Crystal record: CaNi2In2 (I4/mmm)

The starting structure is a calculated one from the Alexandria database (agm002915321).

We optimised the atoms and lattice with plane-wave r2SCAN in our DFT code, keeping the symmetry. We then ran the hybrid HSE06 (our DFT code) on the result. For comparison we relaxed it with PBEsol (our DFT code) and the machine-learned potential SevenNet-l3i5.

Computing times, on virtual CPUs of a shared AMD EPYC server
Method | k-points | One run
r2SCAN (our DFT code) | 8×8×8 | 31 s on 1 CPU
r2SCAN (VASP) | 8×8×8 | not given
PBEsol (our DFT code) | 8×8×8 | 22 s on 1 CPU
v2-sregTM (VASP) | 8×8×8 | not given
r2SCAN (our DFT code, second run) | 8×8×8 | 21 s on 1 CPU
HISS (our DFT code) | 8×8×8 | 52 s on 6 CPUs
HSE06 (our DFT code) | 8×8×8 | 44 s on 6 CPUs
SevenNet-l3i5 | n/a | under 1 s on 1 CPU
PBEsol+DMFT (w2dynamics) | 8×8×8 | not given
One run is the wall time to compute the 5-atom cell from scratch, at fixed geometry with those k-points, plus any analysis of its bands, orbitals and charges, which differs between methods. DMFT's k-points and times are for primitive cells, which can have fewer atoms, and one run covers its bands and all the iterations of its loop.

The properties listed below are for a state with no moment on Ni. HSE06 tends to make a metal's bands too wide and its moments too large, so a GGA is often nearer to measurement. The density of states is a broadened average over interpolated bands, and can be 20% or more from the value at the Fermi level itself.

The crystal is tetragonal, I4/mmm (No. 139), with a = 4.344 Å, c = 10.414 Å. Its sites are Ca 2a (0, 0, 0); Ni 4e (0, 0, 0.3918); In 4d (0, 1/2, 1/4).

At 0 K, PBEsol finds no imaginary vibration at the zone centre.

Property | r2SCAN | HSE06 | PBEsol | SevenNet-l3i5
Formation energy (eV/atom) | −0.228 | n/a | −0.211 | −0.202
Volume per atom (Å³) | 19.65 | n/a | 19.28 | 20.33
Bulk modulus (GPa) | n/a | n/a | 84 | 78
Density of states at E_F (states/eV per atom) | 0.61 | 0.46 | 0.63 | n/a
Shear modulus (GPa) | n/a | n/a | 25 | 18
Debye temperature from elasticity (K) | n/a | n/a | 240 | 206
Highest phonon at Γ (cm⁻¹) | n/a | n/a | 269 | 252

It has no band gap in r2SCAN. It has none in HISS or HSE06 either. Dynamical mean-field theory (PBEsol+DMFT in w2dynamics; U = 8.5 eV and J = 0.93 eV on Ni d) describes the paramagnet at 600 K. Such results depend on U and J. The paramagnet is a Fermi liquid. It has a mass enhancement of 1.3 and no large unscreened d moment.